Tetragonal NaAg2SbS4 from first principles

The starting structure is that of KAg2SbS4 (I-42m), with K replaced by Na.

Structure relaxed by LDA in the program VASP. Also run on that structure: the hybrid HSE06@PBE (GPAW). Relaxed separately: the machine-learned potential PET-OMAD-S.

Computing times, on virtual CPUs of a shared server
Method | k-points | One run
LDA (VASP) | 6×6×6 | not given
HSE06@PBE (GPAW) | 3×3×3 | 2.3 min on 2 CPUs
PET-OMAD-S | n/a | under 1 s on 1 CPU
One run is the wall time to compute the 8-atom cell from scratch, at fixed geometry with those k-points, plus any analysis of its bands, orbitals and charges, which differs between methods.

The formation energy's elemental references include the S8 molecule.

data_NaAg2SbS4
_symmetry_space_group_name_H-M 'I-42m'
_symmetry_Int_Tables_number 121
_cell_length_a 6.067
_cell_length_b 6.067
_cell_length_c 10.305
_cell_angle_alpha 90
_cell_angle_beta 90
_cell_angle_gamma 90
loop_
_atom_site_label
_atom_site_fract_x
_atom_site_fract_y
_atom_site_fract_z
Na1 0 0 0
S1 0.2749 0.2749 0.1331
Ag1 0 0.5 0.25
Sb1 0 0 0.5

Na has 4 S at 2.73 Å; Ag has 4 S at 2.47 Å; Sb has 4 S at 2.37 Å.

Property | Method and value
Band gap (eV) | LDA gives 0.51, HSE06@PBE gives 1.65
Formation energy (eV/atom) | LDA gives −0.382, PET-OMAD-S gives −0.330
Volume per atom (Å³) | LDA gives 23.71, PET-OMAD-S gives 24.52
Bulk modulus (GPa) | PET-OMAD-S gives 39
Harmonic-mean electron mass (m_e) | LDA gives 0.132
Highest TO phonon at Γ (cm⁻¹) | LDA gives 360, PET-OMAD-S gives 350

In LDA the gap is nearly direct; the valence edge is mainly S p and Ag d; the conduction edge is mainly S p and S s.

At 0 K, LDA finds a vibration that is very soft or unstable.